Tetragonal CuAgB2Se4 from first principles

CuAgB2Se4 was modelled from CuBSe2 (I-42d) by replacing 50% of the Cu by Ag in an ordered pattern.

How was it computed?
VASP relaxed the cell in r2SCAN, with PBE PAW potentials (B, Cu, Se, Ag), a 520 eV cutoff, Gaussian smearing of 0.02 eV. A copy was also relaxed with the hybrid HSE06 (VASP) and PBEsol (VASP).

Computing times, on virtual CPUs of a shared AMD EPYC server
Method | k-points | One run
r2SCAN (VASP) | 7×7×7 | not given
PBEsol (VASP) | 7×7×7 | not given
rSCAN (GPAW) | 7×7×7 | 9.5 min on 8 CPUs
MS1 (VASP) | 7×7×7 | not given
HSE06 (VASP) | 3×3×3 | not given
One run is the wall time to compute the 8-atom cell from scratch, at fixed geometry with those k-points, plus any analysis of its bands, orbitals and charges, which differs between methods. Semilocal runs correct the energies, forces and stresses of HSE06 (VASP) for a coarse k-mesh, and a single run's time leaves them out.

The HSE06 k-mesh is coarse, which can put its gap about 0.05 eV off.

Where are the atoms?
The crystal is tetragonal (I-4). Its primitive cell in POSCAR format:
CuAgB2Se4
1.0
-2.7603 2.7603 4.7432
2.7603 -2.7603 4.7432
2.7603 2.7603 -4.7432
B Ag Cu Se
2 1 1 4
Direct
0.25 0.75 0.5
0.5 0.5 0
0.75 0.25 0.5
0 0 0
0.5671 0.6412 0.4472
0.3588 0.806 0.9258
0.194 0.1199 0.5528
0.8801 0.4329 0.0741

Cu has 4 Se at 2.45 Å; Ag has 4 Se at 2.57 Å; B has 4 Se at 2.08 to 2.10 Å.

What does the calculation predict?
Property | r2SCAN | HSE06 | PBEsol
Band gap (eV) | 1.99 | 2.66 | 1.63
Formation energy (eV/atom) | −0.133 | −0.179 | −0.076
Volume per atom (Å³) | 18.07 | 18.07 | 17.66
Mean static permittivity | n/a | n/a | 11.1
Bulk modulus (GPa) | 88 | n/a | 92
Harmonic-mean electron mass (m_e) | n/a | 0.494 | n/a

In r2SCAN the gap is direct; the valence edge is mainly Se p and Cu d. The hybrid DD-RSH-CAM in the program VASP has no result, as it needs a permittivity, and no sound one was reached.

What is known of its stability?
At 0 K, PBEsol finds no imaginary vibration at the zone centre.